Relaxed structures: InBr2

Films of InBr2 with (001) faces were cut to different thicknesses. Each has the bulk's composition, and bare surfaces. The in-plane lattice was held at the bulk's, and all atoms relaxed.

InBr2 (Pnna), relaxed in HSE06:
{"group": "Pnna", "cell": {"a": 8.023, "b": 10.742, "c": 10.749}, "sites": [["Br", "8e", 0.0031, 0.5402, 0.8141], ["Br", "8e", 0.1634, 0.6853, 0.4489], ["In", "4c", 0.25, 0, 0.1799], ["In", "4d", 0.1703, 0.25, 0.75]]}

The (001) surface of InBr2 (Pnna), 5.2 Å film, relaxed in HSE06:
12
Lattice="8.0242 0 0 0 10.7514 0 0 0 17.2372" pbc="T T F"
Br 2.653 3.403 6.66
Br 1.359 7.349 6.66
Br 7.972 0.387 7.734
Br 4.065 10.365 7.734
In 2.006 5.376 8.099
In 5.068 2.688 8.619
In 6.968 8.064 8.619
In 2.006 0 9.138
Br 7.972 4.989 9.504
Br 4.065 5.762 9.504
Br 2.653 1.973 10.578
Br 1.359 8.778 10.578

The (001) surface of InBr2 (Pnna), 5.2 Å film, relaxed in PBEsol:
12
Lattice="7.8386 0 0 0 10.2081 0 0 0 17.2372" pbc="T T F"
Br 2.639 3.155 6.694
Br 1.281 7.053 6.694
Br 7.73 0.438 7.708
Br 4.027 9.77 7.708
In 1.96 5.104 8.153
In 5.021 2.552 8.619
In 6.737 7.656 8.619
In 1.96 0 9.084
Br 7.73 4.666 9.529
Br 4.027 5.542 9.529
Br 2.639 1.949 10.543
Br 1.281 8.259 10.543

The (001) surface of InBr2 (Pnna), 5.2 Å film, relaxed in r2SCAN:
12
Lattice="7.983 0 0 0 10.4148 0 0 0 17.2372" pbc="T T F"
Br 2.665 3.255 6.692
Br 1.326 7.16 6.692
Br 7.913 0.42 7.685
Br 4.062 9.995 7.685
In 1.996 5.207 8.162
In 5.074 2.604 8.619
In 6.901 7.811 8.619
In 1.996 0 9.075
Br 7.913 4.787 9.552
Br 4.062 5.628 9.552
Br 2.665 1.952 10.545
Br 1.326 8.462 10.545

The (001) surface of InBr2 (Pnna), 10.3 Å film, relaxed in HSE06:
24
Lattice="8.0242 0 0 0 10.7514 0 0 0 22.4089" pbc="T T F"
Br 2.695 3.361 6.464
Br 1.317 7.39 6.464
Br 7.968 0.395 7.727
Br 4.068 10.357 7.727
In 2.006 5.376 7.799
In 5.167 2.712 8.6
In 6.869 8.039 8.6
In 2.006 0 9.112
Br 7.989 4.939 9.234
Br 4.048 5.813 9.234
Br 2.653 1.974 10.567
Br 1.36 8.778 10.567
Br 6.665 1.974 11.841
Br 5.372 8.778 11.841
Br 3.977 4.939 13.175
Br 0.035 5.813 13.175
In 6.018 0 13.297
In 1.155 2.712 13.809
In 2.857 8.039 13.809
In 6.018 5.376 14.61
Br 3.956 0.395 14.682
Br 0.056 10.357 14.682
Br 6.707 3.361 15.945
Br 5.329 7.39 15.945

The (001) surface of InBr2 (Pnna), 10.3 Å film, relaxed in PBEsol:
24
Lattice="7.8386 0 0 0 10.2081 0 0 0 22.4089" pbc="T T F"
Br 2.671 3.088 6.627
Br 1.248 7.12 6.627
Br 7.732 0.458 7.821
Br 4.025 9.751 7.821
In 1.96 5.104 7.943
In 5.123 2.554 8.723
In 6.634 7.654 8.723
In 1.96 0 9.183
Br 7.756 4.624 9.365
Br 4.002 5.584 9.365
Br 2.659 1.936 10.672
Br 1.261 8.272 10.672
Br 6.578 1.936 11.737
Br 5.18 8.272 11.737
Br 3.837 4.624 13.044
Br 0.082 5.584 13.044
In 5.879 0 13.226
In 1.204 2.554 13.686
In 2.715 7.654 13.686
In 5.879 5.104 14.466
Br 3.813 0.458 14.588
Br 0.106 9.751 14.588
Br 6.59 3.088 15.782
Br 5.168 7.12 15.782

The (001) surface of InBr2 (Pnna), 10.3 Å film, relaxed in r2SCAN:
24
Lattice="7.983 0 0 0 10.4148 0 0 0 22.4089" pbc="T T F"
Br 2.685 3.189 6.565
Br 1.307 7.226 6.565
Br 7.913 0.453 7.797
Br 4.061 9.961 7.797
In 1.996 5.207 7.9
In 5.188 2.622 8.662
In 6.787 7.793 8.662
In 1.996 0 9.167
Br 7.939 4.735 9.334
Br 4.036 5.68 9.334
Br 2.708 1.943 10.65
Br 1.284 8.472 10.65
Br 6.699 1.943 11.759
Br 5.275 8.472 11.759
Br 3.947 4.735 13.074
Br 0.044 5.68 13.074
In 5.987 0 13.242
In 1.196 2.622 13.747
In 2.795 7.793 13.747
In 5.987 5.207 14.508
Br 3.922 0.453 14.612
Br 0.07 9.961 14.612
Br 6.676 3.189 15.844
Br 5.298 7.226 15.844

The (001) surface of InBr2 (Pnna), 15.5 Å film, relaxed in HSE06:
36
Lattice="8.0242 0 0 0 10.7514 0 0 0 27.5805" pbc="T T F"
Br 2.675 3.358 6.372
Br 1.337 7.394 6.372
Br 7.974 0.401 7.628
Br 4.063 10.351 7.628
In 2.006 5.376 7.71
In 5.18 2.707 8.486
In 6.856 8.044 8.486
In 2.006 0 9.02
Br 7.989 4.955 9.15
Br 4.048 5.796 9.15
Br 2.671 1.968 10.476
Br 1.341 8.783 10.476
Br 6.697 2.001 11.666
Br 5.339 8.751 11.666
In 6.018 0 13.045
Br 3.978 4.951 13.108
Br 0.034 5.8 13.108
In 1.304 2.688 13.79
In 2.708 8.064 13.79
Br 3.978 0.425 14.472
In 6.018 5.376 14.535
Br 0.034 10.327 14.472
Br 6.697 3.375 15.915
Br 5.339 7.376 15.915
Br 2.671 3.407 17.105
Br 1.341 7.344 17.105
Br 7.989 0.421 18.43
Br 4.048 10.331 18.43
In 2.006 5.376 18.561
In 5.18 2.668 19.095
In 6.856 8.083 19.095
In 2.006 0 19.87
Br 7.974 4.975 19.952
Br 4.063 5.776 19.952
Br 2.675 2.018 21.208
Br 1.337 8.733 21.208

The (001) surface of InBr2 (Pnna), 15.5 Å film, relaxed in PBEsol:
36
Lattice="7.8386 0 0 0 10.2081 0 0 0 27.5805" pbc="T T F"
Br 2.651 3.085 6.634
Br 1.268 7.123 6.634
Br 7.74 0.465 7.84
Br 4.018 9.743 7.84
In 1.96 5.104 7.956
In 5.133 2.554 8.708
In 6.624 7.654 8.708
In 1.96 0 9.213
Br 7.758 4.64 9.387
Br 4 5.569 9.387
Br 2.686 1.932 10.695
Br 1.233 8.276 10.695
Br 6.618 1.977 11.678
Br 5.14 8.231 11.678
In 5.879 0 13.063
Br 3.853 4.627 13.084
Br 0.066 5.582 13.084
In 1.33 2.552 13.79
In 2.59 7.656 13.79
Br 3.853 0.477 14.497
In 5.879 5.104 14.517
Br 0.066 9.731 14.497
Br 6.618 3.127 15.902
Br 5.14 7.081 15.902
Br 2.686 3.172 16.886
Br 1.233 7.036 16.886
Br 7.758 0.465 18.193
Br 4 9.744 18.193
In 1.96 5.104 18.367
In 5.133 2.55 18.872
In 6.624 7.658 18.872
In 1.96 0 19.625
Br 7.74 4.639 19.74
Br 4.018 5.569 19.74
Br 2.651 2.019 20.946
Br 1.268 8.189 20.946

The (001) surface of InBr2 (Pnna), 15.5 Å film, relaxed in r2SCAN:
36
Lattice="7.983 0 0 0 10.4148 0 0 0 27.5805" pbc="T T F"
Br 2.663 3.188 6.536
Br 1.328 7.227 6.536
Br 7.917 0.457 7.763
Br 4.057 9.958 7.763
In 1.996 5.207 7.879
In 5.206 2.621 8.606
In 6.769 7.793 8.606
In 1.996 0 9.138
Br 7.939 4.755 9.323
Br 4.035 5.66 9.323
Br 2.728 1.939 10.617
Br 1.263 8.476 10.617
Br 6.722 1.978 11.651
Br 5.253 8.437 11.651
In 5.987 0 13.044
Br 3.96 4.722 13.099
Br 0.031 5.693 13.099
In 1.357 2.604 13.79
In 2.634 7.811 13.79
Br 3.96 0.486 14.481
In 5.987 5.207 14.536
Br 0.031 9.929 14.481
Br 6.722 3.229 15.93
Br 5.253 7.186 15.93
Br 2.728 3.269 16.963
Br 1.263 7.146 16.963
Br 7.939 0.453 18.258
Br 4.035 9.962 18.258
In 1.996 5.207 18.442
In 5.206 2.586 18.974
In 6.769 7.829 18.974
In 1.996 0 19.701
Br 7.917 4.75 19.818
Br 4.057 5.664 19.818
Br 2.663 2.02 21.044
Br 1.328 8.395 21.044
